Crystal record: Y5GaN6 (P2/m)

This crystal was derived from Sc5GaN6 (P2/m; itself made from ScN by substitution) by replacing Sc by Y.

The geometry is from HSE06 (our DFT code, 420 eV cutoff) under symmetry constraints. Values from r2SCAN (our DFT code) and the machine-learned potential MACE-MPA-0 follow a separate relaxation.

Computing times, on virtual CPUs of a shared AMD EPYC server
Method | k-points | One run
HSE06 (our DFT code) | 6×10×5 | 62 s on 8 CPUs
HSE06 (VASP) | 3×5×2 | not given
r2SCAN (our DFT code) | 6×11×5 | 1.7 min on 1 CPU
TASK (VASP) | 6×11×5 | not given
HSE12 (our DFT code) | 4×6×3 | 71 s on 2 CPUs
MACE-MPA-0 | n/a | under 1 s on 1 CPU
One run is the wall time to compute the 12-atom cell from scratch, at fixed geometry with those k-points, plus any analysis of its bands, orbitals and charges, which differs between methods. Semilocal runs correct the energies, forces and stresses of HSE06 (VASP) for a coarse k-mesh, and a single run's time leaves them out.

A machine-learned potential finds that this structure, once disturbed, distorts and gains at least 16 meV per atom.

The crystal is monoclinic (P2/m). Its primitive cell in extended XYZ format, in Å:
12
Lattice="5.9271 0 0.0764 0 3.3708 0 0.1082 0 8.2816" pbc="T T T"
N 2.152 0 5.413
N 5.093 1.685 5.617
N 3.884 0 2.945
N 2.964 1.685 0.038
N 0.942 1.685 2.741
N 0 0 0
Y 4.051 0 6.894
Y 1.111 1.685 6.888
Y 0.054 0 4.141
Y 4.925 1.685 1.47
Y 1.984 0 1.464
Ga 3.018 1.685 4.179

At 0 K, PBEsol in our DFT code finds it unstable, with imaginary vibration at the zone centre (down to 100i cm⁻¹).

Property | HSE06 | r2SCAN | MACE-MPA-0
Band gap (eV) | 1.44 | 0.89 | n/a
Formation energy (eV/atom) | −1.450 | −1.583 | −1.373
Volume per atom (Å³) | 13.79 | 13.92 | 14.21
Bulk modulus (GPa) | n/a | n/a | 138
Harmonic-mean electron mass (m_e) | n/a | 0.259 | n/a

In HSE06 the gap is direct; the valence edge is mainly N p; the conduction edge is mainly Y d. Local-orbital LDA in the program CP2K disagrees on the band gap, giving 0.28 eV. PBEsol in our DFT code disagrees on the band gap, giving 0.37 eV.